Crystal record: Tl3As5O9 (P31m)

Tl3As5O9 was modelled from Cs3As5O9 (P31m) by replacing Cs by Tl.

Structure relaxed by PBE in the program VASP. Also run on that structure: the hybrid HSE06 (VASP) and mBJ (VASP). Relaxed separately: the machine-learned potential SevenNet-l3i5.

Computing times, on virtual CPUs of a shared server
Method | k-points | One run
PBE (VASP) | 3×3×4 | 4.5 min on 1 CPU
mBJ (VASP) | 3×3×4 | 4.3 min on 4 CPUs
HSE06 (VASP) | 2×2×2 | 6.5 min on 4 CPUs
SevenNet-l3i5 | n/a | 1.4 s on 1 CPU
One run is the wall time to compute the 17-atom cell from scratch, at fixed geometry with those k-points, plus any analysis of its bands, orbitals and charges, which differs between methods.

Spin-orbit coupling is left out of the properties listed below, though the crystal holds Tl.

data_Tl3As5O9
_symmetry_space_group_name_H-M 'P31m'
_symmetry_Int_Tables_number 157
_cell_length_a 8.68
_cell_length_b 8.68
_cell_length_c 5.806
_cell_angle_alpha 90
_cell_angle_beta 90
_cell_angle_gamma 120
loop_
_atom_site_label
_atom_site_fract_x
_atom_site_fract_y
_atom_site_fract_z
O1 0.2829 0.469 0.6412
O2 0 0.6613 0.2221
As1 0.3333 0.6667 0.4729
As2 0 0.736 0.4949
Tl1 0 0.4084 0.9827

Tl has 5 O at 2.60 to 3.06 Å; As has 3 O at 1.71 to 1.90 Å.

Property | Method and value
Band gap (eV) | PBE gives 3.02, HSE06 gives 4.10, mBJ gives 4.05
Formation energy (eV/atom) | PBE gives −1.105, SevenNet-l3i5 gives −1.109
Volume per atom (Å³) | PBE gives 22.29, SevenNet-l3i5 gives 22.59
Bulk modulus (GPa) | SevenNet-l3i5 gives 4
Harmonic-mean electron mass (m_e) | PBE gives 1.167

In PBE the gap is indirect; the valence edge is mainly O p.

At 0 K, SevenNet-l3i5 finds no imaginary vibration in a supercell of 34 atoms.